Hexagonal Y2Co3Ni9P7 from first principles

The starting structure is that of Y2Ni12P7 (P-6), with the Ni on one of its sites replaced by Co.

Method
VASP relaxed the atoms and the lattice in PBE, with PBE PAW potentials (P, Co, Ni_pv, Y_sv), a 520 eV cutoff, Gaussian smearing of 0.1 eV and 4×4×7 k-points along the computed cell's own vectors. The spins are collinear and spin–orbit coupling is left out, so no moment has an orbital part. An atom's moment is the part within a sphere round it, so the atoms' moments needn't add up to the cell's. In a test, a search of spin orders like the one below ended with antiparallel spins for three in four known antiferromagnets, and with parallel ones for seven in eight ferromagnets.

Computing times, on virtual CPUs of a shared Intel Xeon server
Method | k-points | Work | Runs | Total CPU time
PBE (VASP) | 4×4×7 | 1 cell of 21 atoms, relaxed | 6 | 9.8 h
A total includes any relaxation, mostly from another method's geometry, and further runs for band edges, spin states, other properties or references, whose cells and meshes can differ.

The PBE formation energy is against the pure elements, each relaxed by the same method, and has no fitted corrections. In a test on known compounds, such values lay typically 0.05 eV per atom from measured enthalpies, and over 0.18 in one case of ten. It doesn't show whether the crystal is stable against other compounds.

Structure
The crystal is hexagonal, P-6 (No. 174), with a = 9.027 Å, c = 3.645 Å. These and the sites are of the conventional cell, and the computed one has 21 atoms.

Element | Site | Position | Spin moment in PBE (μB)
P | 3j | 0.1144, 0.4032, 0 | 0.00
P | 3k | 0.4019, 0.2929, 1/2 | 0.00
P | 1a | 0, 0, 0 | 0.00
Co | 3k | 0.1218, 0.2138, 1/2 | 0.14
Ni | 3j | 0.0605, 0.6242, 0 | 0.02
Ni | 3j | 0.2756, 0.1227, 0 | 0.01
Ni | 3k | 0.4313, 0.0492, 1/2 | 0.02
Y | 1e | 2/3, 1/3, 0 | 0.01
Y | 1d | 1/3, 2/3, 1/2 | 0.01

Results
Property | Method and value
Net spin moment of the 21-atom cell | PBE gives 0.59 μB
Formation energy | PBE gives −0.770 eV/atom
Volume | PBE gives 12.25 Å³ per atom

In PBE the state given has parallel spins, and no gap or one of under 0.1 eV. Its spins started with sizes of 2.5 μB on Co and 1.5 μB on Ni. The crystal was first relaxed from a start with parallel spins, and two other patterns of signs were then tried at that geometry. The first state is the one given. The nearest other had parallel spins, with a net moment of 0.90 μB for this cell, and lay within 1 meV per atom of Co or Ni of it, above or below. So small a difference leaves the true order open. The relaxation kept the symmetry of the atoms and their starting spins. Any distortions of under 0.02 Å were then averaged out.